Relaxed structures: Sr4Zn

In Sr4Zn, every Sr atom was replaced by Ca or Ba. Each began in the structure of Sr4Zn, and the atoms and the lattice relaxed within its symmetry.

Sr4Zn (I4/m), relaxed in vdW-DF3-opt1 (Quantum ESPRESSO):
{"group": "I4/m", "cell": {"a": 10.142, "c": 3.972}, "sites": [["Sr", "8h", 0.0663, 0.7442, 0.5], ["Zn", "2a", 0, 0, 0]]}

Sr4Zn (I4/m), relaxed in HSEsol (our DFT code):
{"group": "I4/m", "cell": {"a": 10.367, "c": 4.086}, "sites": [["Sr", "8h", 0.0654, 0.7455, 0.5], ["Zn", "2a", 0, 0, 0]]}

Sr4Zn (I4/m), relaxed in HSE06 (our DFT code):
{"group": "I4/m", "cell": {"a": 10.518, "c": 4.161}, "sites": [["Sr", "8h", 0.0663, 0.7448, 0.5], ["Zn", "2a", 0, 0, 0]]}

Sr4Zn (I4/m), relaxed in optB88-vdW (CP2K):
{"group": "I4/m", "cell": {"a": 10.337, "c": 4.071}, "sites": [["Sr", "8h", 0.0673, 0.7431, 0.5], ["Zn", "2a", 0, 0, 0]]}

Ca4Zn (I4/m), relaxed in PBEsol (our DFT code):
{"group": "I4/m", "cell": {"a": 9.464, "c": 3.746}, "sites": [["Ca", "8h", 0.0684, 0.7413, 0.5], ["Zn", "2a", 0, 0, 0]]}

Ca4Zn (I4/m), relaxed in HSEsol (our DFT code):
{"group": "I4/m", "cell": {"a": 9.516, "c": 3.885}, "sites": [["Ca", "8h", 0.0683, 0.7408, 0.5], ["Zn", "2a", 0, 0, 0]]}

Ca4Zn (I4/m), relaxed in HSE06 (our DFT code):
{"group": "I4/m", "cell": {"a": 9.615, "c": 3.945}, "sites": [["Ca", "8h", 0.0691, 0.7398, 0.5], ["Zn", "2a", 0, 0, 0]]}

Ca4Zn (I4/m), relaxed in optB88-vdW (CP2K):
{"group": "I4/m", "cell": {"a": 9.538, "c": 3.795}, "sites": [["Ca", "8h", 0.0687, 0.7399, 0.5], ["Zn", "2a", 0, 0, 0]]}

Ba4Zn (I4/m), relaxed in vdW-DF3-opt1 (Quantum ESPRESSO):
{"group": "I4/m", "cell": {"a": 10.537, "c": 4.103}, "sites": [["Ba", "8h", 0.0666, 0.7488, 0.5], ["Zn", "2a", 0, 0, 0]]}

Ba4Zn (I4/m), relaxed in HSEsol (our DFT code):
{"group": "I4/m", "cell": {"a": 10.828, "c": 4.197}, "sites": [["Ba", "8h", 0.0636, 0.7519, 0.5], ["Zn", "2a", 0, 0, 0]]}

Ba4Zn (I4/m), relaxed in optB88-vdW (CP2K):
{"group": "I4/m", "cell": {"a": 10.804, "c": 4.23}, "sites": [["Ba", "8h", 0.0677, 0.7476, 0.5], ["Zn", "2a", 0, 0, 0]]}

Ca4Zn (I4/m), held on the lattice of Sr4Zn, relaxed in r2SCAN (our DFT code):
{"group": "I4/m", "cell": {"a": 10.482, "c": 4.066}, "sites": [["Ca", "8h", 0.069, 0.7512, 0.5], ["Zn", "2a", 0, 0, 0]]}

Ca4Zn (I4/m), held on the lattice of Sr4Zn, relaxed in PBEsol (our DFT code):
{"group": "I4/m", "cell": {"a": 10.225, "c": 3.993}, "sites": [["Ca", "8h", 0.07, 0.7494, 0.5], ["Zn", "2a", 0, 0, 0]]}

Ca4Zn (I4/m), held on the lattice of Sr4Zn, relaxed in HSEsol (our DFT code):
{"group": "I4/m", "cell": {"a": 10.371, "c": 4.082}, "sites": [["Ca", "8h", 0.07, 0.7519, 0.5], ["Zn", "2a", 0, 0, 0]]}

Ca4Zn (I4/m), held on the lattice of Sr4Zn, relaxed in HSE06 (our DFT code):
{"group": "I4/m", "cell": {"a": 10.523, "c": 4.155}, "sites": [["Ca", "8h", 0.071, 0.7513, 0.5], ["Zn", "2a", 0, 0, 0]]}

Ca4Zn (I4/m), held on the lattice of Sr4Zn, relaxed in optB88-vdW (CP2K):
{"group": "I4/m", "cell": {"a": 10.337, "c": 4.071}, "sites": [["Ca", "8h", 0.071, 0.7478, 0.5], ["Zn", "2a", 0, 0, 0]]}
